Relaxed structures: Fe3CoB4

In Fe3CoB4, one Fe atom in 9 (site 1 of 2) was replaced by Mn, Ni or Zn. All runs used one cell of 24 atoms, in which the atoms and the lattice relaxed.

Fe3CoB4 (Amm2), spin-polarized, relaxed in PBEsol (VASP):
{"group": "Amm2", "cell": {"a": 6.018, "b": 2.803, "c": 7.289}, "sites": [["B", "2a", 0, 0, 0.5726], ["B", "2b", 0.5, 0, 0.5726], ["B", "4c", 0.2495, 0, 0.4266], ["Co", "2a", 0, 0, 0.8621], ["Fe", "2b", 0.5, 0, 0.8592], ["Fe", "4c", 0.2488, 0, 0.1402]]}

Mn substituting for Fe (site 1 of 2) in Fe3CoB4 (Amm2), 1 in 9, spin-polarized, relaxed in PBEsol (VASP):
{"group": "Amm2", "cell": {"a": 5.958, "b": 8.504, "c": 7.323}, "sites": [["B", "2a", 0, 0, 0.4281], ["B", "2b", 0.5, 0, 0.4331], ["B", "4c", 0.249, 0, 0.575], ["B", "4d", 0, 0.1666, 0.9269], ["B", "4e", 0.5, 0.1693, 0.9265], ["B", "8f", 0.2487, 0.169, 0.0718], ["Co", "2a", 0, 0, 0.1364], ["Co", "4d", 0, 0.1663, 0.6388], ["Fe", "4c", 0.2523, 0, 0.8608], ["Fe", "4e", 0.5, 0.1673, 0.6405], ["Fe", "8f", 0.249, 0.1643, 0.359], ["Mn", "2b", 0.5, 0, 0.1425]]}

Ni substituting for Fe (site 1 of 2) in Fe3CoB4 (Amm2), 1 in 9, spin-polarized, relaxed in PBEsol (VASP):
{"group": "Amm2", "cell": {"a": 6.004, "b": 8.427, "c": 7.285}, "sites": [["B", "2a", 0, 0, 0.4258], ["B", "2b", 0.5, 0, 0.4282], ["B", "4c", 0.2485, 0, 0.5724], ["B", "4d", 0, 0.1652, 0.9272], ["B", "4e", 0.5, 0.1696, 0.9277], ["B", "8f", 0.2488, 0.1683, 0.0735], ["Co", "2a", 0, 0, 0.1372], ["Co", "4d", 0, 0.166, 0.6383], ["Fe", "4c", 0.2541, 0, 0.8613], ["Fe", "4e", 0.5, 0.1639, 0.6396], ["Fe", "8f", 0.248, 0.1679, 0.3594], ["Ni", "2b", 0.5, 0, 0.1444]]}
